KRbGa2Te4 (I422)

KRbGa2Te4 was derived from NaGaTe2 (C2/c) by replacing Na by Rb, then replacing 50% of the Rb by K in an ordered pattern.

Method
The geometry is from HSE06 (our DFT code, 420 eV cutoff) under symmetry constraints. Values from r2SCAN (our DFT code), the machine-learned potential SevenNet-0 and SCAN+rVV10 (VASP) follow a separate relaxation.

Computing times, on virtual CPUs of a shared AMD EPYC server
Method | k-points | One run
HSE06 (our DFT code) | 5×5×5 | 59 s on 6 CPUs
HSE06 (VASP) | 2×2×2 | not given
r2SCAN (our DFT code) | 5×5×5 | 80 s on 1 CPU
SCAN+rVV10 (VASP) | 5×5×5 | not given
rSCAN (GPAW) | 5×5×5 | not given
r2SCANh (our DFT code) | 2×2×2 | 53 s on 1 CPU
SevenNet-0 | n/a | under 1 s on 1 CPU
One run is the wall time to compute the 8-atom cell from scratch, at fixed geometry with those k-points, plus any analysis of its bands, orbitals and charges, which differs between methods. Semilocal runs correct the energies, forces and stresses of HSE06 (VASP) and r2SCANh (our DFT code) for a coarse k-mesh, and a single run's time leaves them out.

Spin-orbit coupling is left out of the properties listed below, though the crystal holds Te. SCAN+rVV10 is the meta-GGA SCAN with nonlocal correlation for dispersion forces. SCAN+rVV10 typically makes a semiconductor's gap 0.8 eV too narrow.

Structure
Tetragonal, I422 (No. 97), with a = 8.792 Å, c = 7.052 Å
K 2b (0, 0, 1/2)
Rb 2a (0, 0, 0)
Ga 4c (0, 1/2, 0)
Te 8j (0.160, 0.340, 1/4)

Ga has 4 Te at 2.66 Å.

Properties
Property | Method and value
Band gap (eV) | HSE06 gives 1.57, r2SCAN gives 1.11, SCAN+rVV10 gives 0.96
Formation energy (eV/atom) | HSE06 gives −0.815, r2SCAN gives −0.848, SevenNet-0 gives −0.719, SCAN+rVV10 gives −0.764
Volume per atom (Å³) | HSE06 gives 34.07, r2SCAN gives 33.75, SevenNet-0 gives 34.65, SCAN+rVV10 gives 32.67
Bulk modulus (GPa) | SevenNet-0 gives 14
Harmonic-mean electron mass (m_e) | r2SCAN gives 0.310, SCAN+rVV10 gives 0.286
Harmonic-mean hole mass (m_e) | r2SCAN gives 0.64, SCAN+rVV10 gives 0.62
Shear modulus (GPa) | SevenNet-0 gives 6
Debye temperature from elasticity (K) | SevenNet-0 gives 116

In HSE06 the gap is indirect; the conduction edge is mainly Ga s and Te p. Local-orbital LDA in the program CP2K disagrees on the Debye temperature from elasticity, giving 177 K. PBEsol in our DFT code disagrees on the Debye temperature from elasticity, giving 160 K.

Stability
At 0 K, HSE06 finds no imaginary vibration at the zone centre.